Relaxed structures: RuIrNi3Al5

Biaxial strain was applied to RuIrNi3Al5 in the (001) plane. Positive strain is tensile. The atoms and the rest of the lattice relaxed, so that the only stress is the imposed one.

RuIrNi3Al5 (P4mm), +1% biaxial strain in the (001) plane, relaxed in r2SCAN (VASP):
{"group": "P4mm", "cell": {"a": 2.971, "c": 14.161}, "sites": [["Al", "1b", 0.5, 0.5, 0.11], ["Al", "1b", 0.5, 0.5, 0.3038], ["Al", "1b", 0.5, 0.5, 0.4972], ["Al", "1b", 0.5, 0.5, 0.6938], ["Al", "1b", 0.5, 0.5, 0.8949], ["Ir", "1a", 0, 0, 0.0067], ["Ni", "1a", 0, 0, 0.2087], ["Ni", "1a", 0, 0, 0.4005], ["Ni", "1a", 0, 0, 0.5916], ["Ru", "1a", 0, 0, 0.7929]]}

RuIrNi3Al5 (P4mm), +1% biaxial strain in the (001) plane, relaxed in PBEsol (VASP):
{"group": "P4mm", "cell": {"a": 2.965, "c": 14.208}, "sites": [["Al", "1b", 0.5, 0.5, 0.1099], ["Al", "1b", 0.5, 0.5, 0.3037], ["Al", "1b", 0.5, 0.5, 0.4973], ["Al", "1b", 0.5, 0.5, 0.6937], ["Al", "1b", 0.5, 0.5, 0.8951], ["Ir", "1a", 0, 0, 0.0061], ["Ni", "1a", 0, 0, 0.2079], ["Ni", "1a", 0, 0, 0.4007], ["Ni", "1a", 0, 0, 0.5924], ["Ru", "1a", 0, 0, 0.7931]]}

RuIrNi3Al5 (P4mm), +2% biaxial strain in the (001) plane, relaxed in r2SCAN (VASP):
{"group": "P4mm", "cell": {"a": 3.001, "c": 14.015}, "sites": [["Al", "1b", 0.5, 0.5, 0.11], ["Al", "1b", 0.5, 0.5, 0.3039], ["Al", "1b", 0.5, 0.5, 0.497], ["Al", "1b", 0.5, 0.5, 0.6942], ["Al", "1b", 0.5, 0.5, 0.8947], ["Ir", "1a", 0, 0, 0.0075], ["Ni", "1a", 0, 0, 0.2096], ["Ni", "1a", 0, 0, 0.4001], ["Ni", "1a", 0, 0, 0.5905], ["Ru", "1a", 0, 0, 0.7926]]}

RuIrNi3Al5 (P4mm), +2% biaxial strain in the (001) plane, relaxed in PBEsol (VASP):
{"group": "P4mm", "cell": {"a": 2.994, "c": 14.028}, "sites": [["Al", "1b", 0.5, 0.5, 0.1101], ["Al", "1b", 0.5, 0.5, 0.3039], ["Al", "1b", 0.5, 0.5, 0.497], ["Al", "1b", 0.5, 0.5, 0.694], ["Al", "1b", 0.5, 0.5, 0.8948], ["Ir", "1a", 0, 0, 0.0071], ["Ni", "1a", 0, 0, 0.2092], ["Ni", "1a", 0, 0, 0.4002], ["Ni", "1a", 0, 0, 0.591], ["Ru", "1a", 0, 0, 0.7928]]}

RuIrNi3Al5 (P4mm), +3% biaxial strain in the (001) plane, relaxed in r2SCAN (VASP):
{"group": "P4mm", "cell": {"a": 3.03, "c": 13.919}, "sites": [["Al", "1b", 0.5, 0.5, 0.1096], ["Al", "1b", 0.5, 0.5, 0.3038], ["Al", "1b", 0.5, 0.5, 0.4971], ["Al", "1b", 0.5, 0.5, 0.6947], ["Al", "1b", 0.5, 0.5, 0.8945], ["Ir", "1a", 0, 0, 0.0079], ["Ni", "1a", 0, 0, 0.2098], ["Ni", "1a", 0, 0, 0.4], ["Ni", "1a", 0, 0, 0.5901], ["Ru", "1a", 0, 0, 0.7925]]}

RuIrNi3Al5 (P4mm), +3% biaxial strain in the (001) plane, relaxed in PBEsol (VASP):
{"group": "P4mm", "cell": {"a": 3.023, "c": 13.913}, "sites": [["Al", "1b", 0.5, 0.5, 0.1098], ["Al", "1b", 0.5, 0.5, 0.3038], ["Al", "1b", 0.5, 0.5, 0.4971], ["Al", "1b", 0.5, 0.5, 0.6945], ["Al", "1b", 0.5, 0.5, 0.8946], ["Ir", "1a", 0, 0, 0.0076], ["Ni", "1a", 0, 0, 0.2096], ["Ni", "1a", 0, 0, 0.4], ["Ni", "1a", 0, 0, 0.5904], ["Ru", "1a", 0, 0, 0.7926]]}

RuIrNi3Al5 (P4mm), +3% biaxial strain in the (001) plane, other dimensions held, relaxed in r2SCAN (VASP):
{"group": "P4mm", "cell": {"a": 3.03, "c": 14.353}, "sites": [["Al", "1b", 0.5, 0.5, 0.1085], ["Al", "1b", 0.5, 0.5, 0.3033], ["Al", "1b", 0.5, 0.5, 0.4974], ["Al", "1b", 0.5, 0.5, 0.6957], ["Al", "1b", 0.5, 0.5, 0.8947], ["Ir", "1a", 0, 0, 0.0069], ["Ni", "1a", 0, 0, 0.2084], ["Ni", "1a", 0, 0, 0.4002], ["Ni", "1a", 0, 0, 0.5916], ["Ru", "1a", 0, 0, 0.7934]]}

RuIrNi3Al5 (P4mm), +3% biaxial strain in the (001) plane, other dimensions held, relaxed in PBEsol (VASP):
{"group": "P4mm", "cell": {"a": 3.023, "c": 14.387}, "sites": [["Al", "1b", 0.5, 0.5, 0.1084], ["Al", "1b", 0.5, 0.5, 0.3032], ["Al", "1b", 0.5, 0.5, 0.4976], ["Al", "1b", 0.5, 0.5, 0.6955], ["Al", "1b", 0.5, 0.5, 0.8949], ["Ir", "1a", 0, 0, 0.0061], ["Ni", "1a", 0, 0, 0.2075], ["Ni", "1a", 0, 0, 0.4006], ["Ni", "1a", 0, 0, 0.5925], ["Ru", "1a", 0, 0, 0.7936]]}
